Orthorhombic EuPdPb from first principles

The starting structure is that of SmPtSn (Pnma), with Sm replaced by Eu, Pt replaced by Pd, and Sn replaced by Pb.

VASP relaxed the atoms and the lattice in PBE+U, with PBE PAW potentials (Pd, Eu, Pb_d), a 520 eV cutoff, Gaussian smearing of 0.1 eV, U = 6 eV on Eu f and 4×6×3 k-points along the computed cell's own vectors. The spins are collinear and spin–orbit coupling is left out, so no moment has an orbital part. An atom's moment is the part within a sphere round it, so the atoms' moments needn't add up to the cell's. In a test, a search of spin orders like the one below ended with antiparallel spins for three in four known antiferromagnets, and with parallel ones for seven in eight ferromagnets.

Computing times, on virtual CPUs of a shared Intel Xeon server
Method | k-points | Work | Runs | Total CPU time
PBE+U (VASP) | 4×6×3 | 1 cell of 12 atoms, relaxed | 7 | 36 h
A total includes any relaxation, mostly from another method's geometry, and further runs for band edges, spin states, other properties or references, whose cells and meshes can differ.

The PBE+U formation energy is against the pure elements, each relaxed by the same method, and has no fitted corrections. In a test on known compounds, such values lay typically 0.05 eV per atom from measured enthalpies, and over 0.18 in one case of ten. It doesn't show whether the crystal is stable against other compounds.

Property | Method and value
Net spin moment of the 12-atom cell | PBE+U gives 28.52 μB
Formation energy | PBE+U gives −0.604 eV/atom
Volume | PBE+U gives 26.14 Å³ per atom

In PBE+U the state given has parallel spins, and no gap or one of under 0.1 eV. Its spins started with sizes of 7 μB on Eu. The crystal was first relaxed from a start with parallel spins, and two other patterns of signs were then tried at that geometry. The first state is the one given. The nearest other had antiparallel spins that cancel, and lay 2 meV per atom of Eu above it. So small a difference leaves the true order open. The relaxation kept the symmetry of the atoms and their starting spins. Any distortions of under 0.02 Å were then averaged out.

The crystal is orthorhombic, Pnma (No. 62), with a = 7.658 Å, b = 4.822 Å, c = 8.493 Å. These and the sites are of the conventional cell, and the computed one has 12 atoms.

Element | Site | Position | Spin moment in PBE+U (μB)
Pd | 4c | 0.2190, 1/4, 0.6114 | −0.02
Eu | 4c | 0.4724, 1/4, 0.3158 | 6.74
Pb | 4c | 0.1602, 3/4, 0.4299 | 0.00

The measured lattice constant b is 4.76 Å (Heletta et al., 2017), while PBE+U gives 4.822 Å. The measured lattice constant a is 7.524 Å (Heletta et al., 2017), while PBE+U gives 7.658 Å. The measured lattice constant c is 8.268 Å (Heletta et al., 2017), while PBE+U gives 8.493 Å. The measured saturation moment per atom is 2.133 μB at 3 K (Heletta et al., 2017; it includes the orbital moment), while PBE+U gives 2.38 μB.